Crystal record: Co2PdGe (Fm-3m)

Co2PdGe was modelled from Co2NiGe (Fm-3m; itself made from Co2FeSi by substitution) by replacing Ni by Pd.

PBEsol: plane-wave DFT (GPAW), gave the structure
SevenNet-l3i5: machine-learned potential, relaxed for itself
r2SCAN: meta-GGA DFT (VASP), relaxed for itself

Computing times, on virtual CPUs of a shared server
Method | k-points | One run
PBEsol (GPAW) | 11×11×11 | 87 s on 2 CPUs
r2SCAN (VASP) | 11×11×11 | not given
SevenNet-l3i5 | n/a | under 1 s on 1 CPU
One run is the wall time to compute the 4-atom cell from scratch, at fixed geometry with those k-points, plus any analysis of its bands, orbitals and charges, which differs between methods.

A machine-learned potential finds that this structure, once disturbed, distorts and gains at least 28 meV per atom. The density of states is a broadened average over interpolated bands, and can be 20% or more from the value at the Fermi level itself. Bulk Co2PdGe was computed with parallel spins. At its relaxed geometry under PBEsol, the lower of two antiparallel starts ends about 50 meV per magnetic atom higher, and no other order was tried.

data_Co2PdGe
_symmetry_space_group_name_H-M 'Fm-3m'
_symmetry_Int_Tables_number 225
_cell_length_a 5.815
_cell_length_b 5.815
_cell_length_c 5.815
_cell_angle_alpha 90
_cell_angle_beta 90
_cell_angle_gamma 90
loop_
_atom_site_label
_atom_site_fract_x
_atom_site_fract_y
_atom_site_fract_z
Co1 0.25 0.25 0.25
Pd1 0 0 0
Ge1 0 0 0.5

Property | Method and value
Formation energy (eV/atom) | PBEsol gives −0.053, SevenNet-l3i5 gives −0.057
Spin moment per atom (μB) | PBEsol gives 0.62, r2SCAN gives 0.78
Volume per atom (Å³) | PBEsol gives 12.29, SevenNet-l3i5 gives 12.76
Density of states at E_F (states/eV per atom) | PBEsol gives 1.13, r2SCAN gives 0.83
Highest phonon at Γ (cm⁻¹) | PBEsol gives 246, SevenNet-l3i5 gives 244

It has no band gap in PBEsol, and the states at the Fermi level are mainly Co d.

At 0 K, PBEsol finds no imaginary vibration at the zone centre, though SevenNet-l3i5 finds almost no stiffness against one strain.